Crystal record: Cu6GaGe (P-6m2)

This crystal was derived from Cu6SnGe (P-6m2) by replacing Sn by Ga.

The geometry is from r2SCAN (our DFT code, 500 eV cutoff) under symmetry constraints. Values from the hybrid HSE06 (our DFT code) and PBEsol (our DFT code) follow a separate relaxation.

Computing times, on virtual CPUs of a shared AMD EPYC server
Method | k-points | One run
r2SCAN (our DFT code) | 8×8×9 | 72 s on 1 CPU
PBEsol (our DFT code) | 8×8×9 | 47 s on 1 CPU
r2SCAN-L (VASP) | 8×8×9 | not given
r2SCAN+SOC (our DFT code) | 8×8×9 | 2.7 min on 1 CPU
HSE06 (our DFT code) | 7×7×7 | 85 s on 6 CPUs
One run is the wall time to compute the 8-atom cell from scratch, at fixed geometry with those k-points, plus any analysis of its bands, orbitals and charges, which differs between methods.

The resistivity is only the part that phonons cause in a perfect, ordered crystal, by the Boltzmann equation with harmonic phonons and no thermal expansion. In tests, half of 74 compounds measured 1.1 to 2 times r2SCAN's value, or 1.2 to 2.1 times PBEsol's, in part from their defects. A quarter measured more, carbides often several times as much, and a few about a third less than was computed. The mean over directions is the inverse of the mean conductivity, and is near a polycrystal's value. HSE06 tends to make a metal's bands too wide and its moments too large, so a GGA is often nearer to measurement.

data_Cu6GaGe
_symmetry_space_group_name_H-M 'P-6m2'
_symmetry_Int_Tables_number 187
_cell_length_a 5.21
_cell_length_b 5.21
_cell_length_c 4.173
_cell_angle_alpha 90
_cell_angle_beta 90
_cell_angle_gamma 120
loop_
_atom_site_label
_atom_site_fract_x
_atom_site_fract_y
_atom_site_fract_z
Cu1 0.1689 0.3378 0
Cu2 0.0029 0.5015 0.5
Ge1 0 0 0.5
Ga1 0.6667 0.3333 0

Method | Formation energy (eV/atom) | Volume per atom (Å³) | Resistivity from phonons at 300 K (mean over directions), in μΩ cm | Bulk modulus (GPa)
r2SCAN | −0.037 | 12.26 | 6.83 | n/a
HSE06 | −0.080 | 12.67 | n/a | n/a
PBEsol | −0.073 | 12.12 | 6.66 | 150

It has no band gap in r2SCAN. It has none in HSE06 either.

At 0 K, r2SCAN finds no imaginary vibration in a supercell of 96 atoms.